Relaxed structures: Ag2F

Films of Ag2F with (11-20) faces were cut to different thicknesses. Each has the bulk's composition, and bare surfaces. The in-plane lattice was held at the bulk's, and all atoms relaxed.

Ag2F (P-3m1), relaxed in LDA (VASP):
{"group": "P-3m1", "cell": {"a": 2.889, "c": 5.685}, "sites": [["Ag", "2d", "1/3", "2/3", 0.6924], ["F", "1a", 0, 0, 0]]}

Ag2F (P-3m1), relaxed in PBE+D4 (CP2K):
{"group": "P-3m1", "cell": {"a": 2.998, "c": 5.775}, "sites": [["Ag", "2d", "1/3", "2/3", 0.6932], ["F", "1a", 0, 0, 0]]}

The (11-20) surface of Ag2F (P-3m1), 4.3 Å film, relaxed in LDA (VASP):
9
Lattice="5.6846 0 0 0 5.0035 0 0 0 15.8887" pbc="T T F"
F 0 2.502 6.456
Ag 1.829 0.962 6.59
Ag 3.856 4.041 6.59
F 0 0 7.944
Ag 4.062 1.625 7.944
Ag 1.623 3.379 7.944
Ag 1.829 0.962 9.299
Ag 3.856 4.041 9.299
F 0 2.502 9.433

The (11-20) surface of Ag2F (P-3m1), 4.3 Å film, relaxed in PBE+D4 (CP2K):
9
Lattice="5.7742 0 0 0 5.1927 0 0 0 15.8887" pbc="T T F"
F 0 2.596 6.334
Ag 1.839 0.997 6.518
Ag 3.935 4.196 6.518
F 0 0 7.944
Ag 4.122 1.701 7.944
Ag 1.653 3.491 7.944
Ag 1.839 0.997 9.37
Ag 3.935 4.196 9.37
F 0 2.596 9.555

The (11-20) surface of Ag2F (P-3m1), 5.8 Å film, relaxed in LDA (VASP):
12
Lattice="5.6846 0 0 0 5.0035 0 0 0 17.333" pbc="T T F"
F 0 2.502 6.499
Ag 1.755 0.872 6.606
Ag 3.929 4.131 6.606
F 0 0 7.928
Ag 3.964 1.65 7.892
Ag 1.721 3.353 7.892
Ag 1.721 0.852 9.441
F 0 2.502 9.405
Ag 3.964 4.152 9.441
Ag 3.929 1.629 10.727
Ag 1.755 3.374 10.727
F 0 0 10.834

The (11-20) surface of Ag2F (P-3m1), 5.8 Å film, relaxed in PBE+D4 (CP2K):
12
Lattice="5.7742 0 0 0 5.1927 0 0 0 17.333" pbc="T T F"
F 0 2.596 6.367
Ag 1.778 0.906 6.49
Ag 3.996 4.286 6.49
F 0 0 7.906
Ag 4.03 1.712 7.868
Ag 1.744 3.481 7.868
F 0 2.596 9.427
Ag 1.744 0.885 9.465
Ag 4.03 4.308 9.465
Ag 3.996 1.69 10.843
Ag 1.778 3.503 10.843
F 0 0 10.966

The (11-20) surface of Ag2F (P-3m1), 7.2 Å film, relaxed in LDA (VASP):
15
Lattice="5.6846 0 0 0 5.0035 0 0 0 18.7774" pbc="T T F"
F 0 2.502 6.457
Ag 1.771 0.878 6.628
Ag 3.913 4.125 6.628
Ag 4.007 1.663 7.887
Ag 1.678 3.34 7.887
F 0 0 7.955
Ag 1.821 0.889 9.389
F 0 2.502 9.389
Ag 3.864 4.115 9.389
F 0 0 10.823
Ag 4.007 1.663 10.891
Ag 1.678 3.34 10.891
Ag 1.771 0.878 12.15
Ag 3.913 4.125 12.15
F 0 2.502 12.321

The (11-20) surface of Ag2F (P-3m1), 7.2 Å film, relaxed in PBE+D4 (CP2K):
15
Lattice="5.7742 0 0 0 5.1927 0 0 0 18.7774" pbc="T T F"
F 0 2.596 6.288
Ag 1.79 0.918 6.5
Ag 3.984 4.275 6.5
Ag 4.07 1.729 7.837
Ag 1.705 3.464 7.837
F 0 0 7.892
Ag 1.836 0.914 9.389
F 0 2.596 9.389
Ag 3.939 4.278 9.389
F 0 0 10.885
Ag 4.07 1.729 10.94
Ag 1.705 3.464 10.94
Ag 1.79 0.918 12.277
Ag 3.984 4.275 12.277
F 0 2.596 12.489
